Trigonal CaB2HfO6 from first principles

CaB2HfO6 was modelled from BaB2HfO6 (R3c) by replacing Ba by Ca.

Method
r2SCAN: meta-GGA DFT (our DFT code), gave the structure
HSE06: hybrid DFT (VASP), at the r2SCAN geometry
PBEsol: plane-wave DFT (our DFT code), relaxed for itself

Computing times, on virtual CPUs of a shared AMD EPYC server
Method | k-points | One run
r2SCAN (our DFT code) | 5×5×5 | 60 s on 1 CPU
PBEsol (our DFT code) | 5×5×5 | 38 s on 1 CPU
TASK (GPAW) | 5×5×5 | not given
r2SCAN+D3(BJ) (our DFT code) | 5×5×5 | 70 s on 2 CPUs
HSE06 (VASP) | 3×3×3 | not given
DD-PBE0 (our DFT code) | 3×3×3 | 49 s on 2 CPUs
One run is the wall time to compute the 20-atom cell from scratch, at fixed geometry with those k-points, plus any analysis of its bands, orbitals and charges, which differs between methods. One run of DD-PBE0 (our DFT code) leaves out the run for its permittivity.

Structure
The crystal is trigonal (R-3c). Its primitive cell in extended XYZ format, in Å:
20
Lattice="-2.4508 4.2449 0 2.4508 4.2449 0 2.4508 -1.415 -10.9031" pbc="T T T"
B 2.451 4.245 -3.911
B 2.451 1.415 -9.363
B 0 5.66 -1.46
B 0 2.83 -6.911
O -0.564 4.406 -1.447
O 1.647 2.53 -1.447
O 1.368 5.798 -1.447
O 0.804 3.945 -6.898
O 3.534 2.968 -6.898
O 0.564 1.576 -6.898
O 1.647 0.3 -9.376
O 1.887 2.669 -9.376
O 1.368 5.521 -9.376
O 0.564 1.254 -3.924
O 1.083 4.106 -3.924
O 0.804 7.374 -3.924
Ca 0 2.83 -10.863
Ca 0 5.66 -5.411
Hf 2.451 4.245 -8.137
Hf 0 2.83 -2.686

Stability
At 0 K, r2SCAN finds no imaginary vibration at the zone centre.

Properties
Property | Method and value
Band gap (eV) | r2SCAN gives 5.74, HSE06 gives 6.96, PBEsol gives 5.08
Formation energy (eV/atom) | r2SCAN gives −3.186, PBEsol gives −3.000
Volume per atom (Å³) | r2SCAN gives 11.34, PBEsol gives 11.26
Mean static permittivity | r2SCAN gives 10.4, PBEsol gives 11.2

In r2SCAN the gap is direct; the valence edge is mainly O p; the conduction edge is mainly Hf d.